Computed properties of PbGeSi2O8 (Pm)

This crystal was modelled from SnGeSi2O8 (Pm; itself made from SiO2 by substitution) by replacing Sn by W, then replacing W by Pb.

Structure relaxed by PBE in the program VASP. Also run on that structure: the hybrid HSE06 (VASP). Relaxed separately: the machine-learned potential PET-OMAD-S+D3(BJ).

Computing times, on virtual CPUs of a shared server
Method | k-points | One run
PBE (VASP) | 6×9×3 | not given
r2SCAN (GPAW) | 6×9×3 | 3.9 min on 8 CPUs
HSE06 (VASP) | 3×5×2 | not given
PET-OMAD-S+D3(BJ) | n/a | under 1 s on 1 CPU
One run is the wall time to compute the 12-atom cell from scratch, at fixed geometry with those k-points, plus any analysis of its bands, orbitals and charges, which differs between methods.

Spin-orbit coupling is left out of the properties listed below, though the crystal holds Pb.

The crystal is monoclinic (Pm). Its primitive cell in fractional coordinates:
a, b, c = 4.429, 2.914, 9.27 Å; α, β, γ = 90°, 90.06°, 90°
O 0.7125 0 0.3674
O 0.1816 0.5 0.4217
O 0.3053 0 0.1876
O 0.7612 0.5 0.107
O 0.6828 0 0.8067
O 0.2497 0.5 0.8759
O 0.2983 0 0.64
O 0.8024 0.5 0.5918
Si 0.5051 0.5 0.7247
Si 0 0 0.5071
Ge 0.4972 0.5 0.278
Pb 0.0039 0 0.992

Property | Method and value
Band gap (eV) | PBE gives 0.73, HSE06 gives 2.20
Formation energy (eV/atom) | PBE gives −1.763
Volume per atom (Å³) | PBE gives 9.97, PET-OMAD-S+D3(BJ) gives 9.54
Bulk modulus (GPa) | PET-OMAD-S+D3(BJ) gives 220
Harmonic-mean electron mass (m_e) | PBE gives 0.314
Harmonic-mean hole mass (m_e) | PBE gives 4.75

In PBE the gap is direct; the valence edge is mainly O p; the conduction edge is mainly O p and Pb s. In Quantum ESPRESSO, PBE gives a harmonic-mean hole mass of 4.34 m_e.

At 0 K, PET-OMAD-S+D3(BJ) finds no imaginary vibration in a supercell of 48 atoms.